Computed properties of Mg2Ir3Zn6 (C2/m)

The starting structure is a calculated one from the Alexandria database (agm005620137).

How was it computed?
Structure relaxed by r2SCAN in our DFT code. Also run on that structure: the hybrid HSE06 (our DFT code). Relaxed separately: PBEsol (our DFT code) and the machine-learned potential PET-OMAD-S.

Computing times, on virtual CPUs of a shared AMD EPYC server
Method | k-points | One run
r2SCAN (our DFT code) | 9×9×3 | 1.9 min on 1 CPU
r2SCAN (VASP) | 9×9×3 | not given
PBEsol (our DFT code) | 9×9×3 | 72 s on 1 CPU
MS1 (VASP) | 9×9×3 | not given
r2SCAN+SOC (our DFT code) | 9×9×3 | 73 s on 4 CPUs
HSE06 (our DFT code) | 9×9×3 | 74 s on 8 CPUs
PET-OMAD-S | n/a | under 1 s on 1 CPU
One run is the wall time to compute the 11-atom cell from scratch, at fixed geometry with those k-points, plus any analysis of its bands, orbitals and charges, which differs between methods.

HSE06 tends to make a metal's bands too wide and its moments too large, so a GGA is often nearer to measurement. The density of states is a broadened average over interpolated bands, and can be 20% or more from the value at the Fermi level itself.

Where are the atoms?
The crystal is monoclinic (C2/m). Its primitive cell in fractional coordinates:
a, b, c = 4.807, 4.807, 9.743 Å; α, β, γ = 101.76°, 101.76°, 45.4°
Mg 0.1851 0.1851 0.2718
Mg 0.8149 0.8149 0.7282
Zn 0.2695 0.2695 0.9141
Zn 0.7305 0.7305 0.0859
Zn 0.3696 0.3696 0.5381
Zn 0.6304 0.6304 0.4619
Zn 0.4533 0.4533 0.1754
Zn 0.5467 0.5467 0.8246
Ir 0 0 0
Ir 0.0881 0.0881 0.6443
Ir 0.9119 0.9119 0.3557

What does the calculation predict?
Property | r2SCAN | HSE06 | PBEsol | PET-OMAD-S
Formation energy (eV/atom) | −0.271 | n/a | −0.221 | −0.246
Volume per atom (Å³) | 14.21 | n/a | 14.06 | 14.06
Bulk modulus (GPa) | n/a | n/a | 145 | 141
Density of states within 0.4 eV of E_F (states/eV per atom) | 0.37 | 0.31 | 0.39 | n/a
Shear modulus (GPa) | n/a | n/a | 48 | 37
Debye temperature from elasticity (K) | n/a | n/a | 292 | 257

It has no band gap in r2SCAN. It has none in HSE06 either.

What is known of its stability?
At 0 K, PBEsol finds no imaginary vibration at the zone centre.